Ti10Ge5Si (Amm2)

The starting structure is that of Ti5Ge3 (P6_3/mcm), with 1/6 of the Ge replaced by Si in one ordered arrangement.

How was it computed?
The geometry is from PBEsol (VASP, 500 eV cutoff) under symmetry constraints. Values from the machine-learned potential PET-OMAD-S follow a separate relaxation.

Computing times, on virtual CPUs of a shared server
Method | k-points | One run
PBEsol (VASP) | 6×5×5 | 2.2 min on 12 CPUs
PET-OMAD-S | n/a | under 1 s on 1 CPU
One run is the wall time to compute the 16-atom cell from scratch, at fixed geometry with those k-points, plus any analysis of its bands, orbitals and charges, which differs between methods.

The density of states is a broadened average over interpolated bands, and can be 20% or more from the value at the Fermi level itself. The k-mesh alone can make changes of about 3% in the density of states, so its trend here is hardly resolved.

What does the calculation predict?
Method | Formation energy (eV/atom) | Volume per atom (Å³) | Bulk modulus (GPa) | Density of states within 0.4 eV of E_F (states/eV per atom)
PBEsol | −0.780 | 15.56 | n/a | 0.72
PET-OMAD-S | −0.779 | 15.56 | 130 | n/a

It has no band gap in PBEsol, and the states at the Fermi level are mainly Ti d.

What is known of its stability?
At 0 K, PET-OMAD-S finds no imaginary vibration in a supercell of 32 atoms.

Where are the atoms?
{"space_group": "Amm2 (No. 38)", "abc_angstrom": [5.137, 12.945, 7.489], "angles": [90, 90, 90], "sites": [["Si", "2b", 0.5, 0, 0.3908], ["Ti", "2a", 0, 0, 0.2517], ["Ti", "4d", 0, 0.3756, 0.3753], ["Ti", "2b", 0.5, 0, 0.7456], ["Ti", "8f", 0.2512, 0.1657, 0.4993], ["Ti", "4e", 0.5, 0.1233, 0.1272], ["Ge", "4d", 0, 0.1955, 0.1946], ["Ge", "4e", 0.5, 0.3052, 0.3058], ["Ge", "2a", 0, 0, 0.6088]]}